Relaxed structures: Hg3Zn3S4Se2

In Hg3Zn3S4Se2, one Se atom in 6 (next to 4 Hg) was replaced by P, Cl or Br. All runs used one cell of 36 atoms, in which the atoms and the lattice relaxed.

Hg3Zn3S4Se2 (P3m1), relaxed in PBEsol (Quantum ESPRESSO):
{"group": "P3m1", "cell": {"a": 4.012, "c": 20.03}, "sites": [["Hg", "1a", 0, 0, 0.3363], ["Hg", "1b", "1/3", "2/3", 0.145], ["Hg", "1c", "2/3", "1/3", 0.5114], ["S", "1a", 0, 0, 0.5607], ["S", "1b", "1/3", "2/3", 0.02], ["S", "1c", "2/3", "1/3", 0.3859], ["S", "1c", "2/3", "1/3", 0.8703], ["Se", "1a", 0, 0, 0.2057], ["Se", "1b", "1/3", "2/3", 0.7156], ["Zn", "1a", 0, 0, 0.6755], ["Zn", "1b", "1/3", "2/3", 0.8371], ["Zn", "1c", "2/3", "1/3", 0.9864]]}

P substituting for Se (next to 4 Hg) in Hg3Zn3S4Se2 (P3m1), 1 in 6, relaxed in PBEsol (Quantum ESPRESSO):
{"group": "P31m", "cell": {"a": 6.91, "c": 20.008}, "sites": [["Hg", "1a", 0, 0, 0.677], ["Hg", "2b", "1/3", "2/3", 0.6629], ["Hg", "3c", 0, 0.3318, 0.4903], ["Hg", "3c", 0, 0.6869, 0.8524], ["P", "1a", 0, 0, 0.797], ["S", "1a", 0, 0, 0.4386], ["S", "2b", "1/3", "2/3", 0.44], ["S", "3c", 0, 0.3247, 0.6153], ["S", "3c", 0, 0.333, 0.1286], ["S", "3c", 0, 0.6648, 0.9783], ["Se", "2b", "1/3", "2/3", 0.7947], ["Se", "3c", 0, 0.6661, 0.2838], ["Zn", "1a", 0, 0, 0.3238], ["Zn", "2b", "1/3", "2/3", 0.3249], ["Zn", "3c", 0, 0.3317, 0.0123], ["Zn", "3c", 0, 0.6663, 0.162]]}

Cl substituting for Se (next to 4 Hg) in Hg3Zn3S4Se2 (P3m1), 1 in 6, relaxed in PBEsol (Quantum ESPRESSO):
{"group": "P31m", "cell": {"a": 6.933, "c": 20.292}, "sites": [["Cl", "1a", 0, 0, 0.79], ["Hg", "1a", 0, 0, 0.635], ["Hg", "2b", "1/3", "2/3", 0.6679], ["Hg", "3c", 0, 0.3374, 0.4871], ["Hg", "3c", 0, 0.6573, 0.8594], ["S", "1a", 0, 0, 0.4396], ["S", "2b", "1/3", "2/3", 0.4367], ["S", "3c", 0, 0.3342, 0.131], ["S", "3c", 0, 0.3471, 0.6118], ["S", "3c", 0, 0.6699, 0.9828], ["Se", "2b", "1/3", "2/3", 0.7962], ["Se", "3c", 0, 0.6679, 0.2842], ["Zn", "1a", 0, 0, 0.3259], ["Zn", "2b", "1/3", "2/3", 0.3234], ["Zn", "3c", 0, 0.3351, 0.0166], ["Zn", "3c", 0, 0.6675, 0.1641]]}

Br substituting for Se (next to 4 Hg) in Hg3Zn3S4Se2 (P3m1), 1 in 6, relaxed in PBEsol (Quantum ESPRESSO):
{"group": "P31m", "cell": {"a": 6.94, "c": 20.323}, "sites": [["Br", "1a", 0, 0, 0.7855], ["Hg", "1a", 0, 0, 0.6356], ["Hg", "2b", "1/3", "2/3", 0.6669], ["Hg", "3c", 0, 0.3374, 0.4866], ["Hg", "3c", 0, 0.6489, 0.8607], ["S", "1a", 0, 0, 0.4393], ["S", "2b", "1/3", "2/3", 0.4364], ["S", "3c", 0, 0.334, 0.1314], ["S", "3c", 0, 0.3468, 0.6111], ["S", "3c", 0, 0.6694, 0.9836], ["Se", "2b", "1/3", "2/3", 0.7957], ["Se", "3c", 0, 0.6679, 0.2843], ["Zn", "1a", 0, 0, 0.3259], ["Zn", "2b", "1/3", "2/3", 0.3234], ["Zn", "3c", 0, 0.3351, 0.0173], ["Zn", "3c", 0, 0.6674, 0.1645]]}
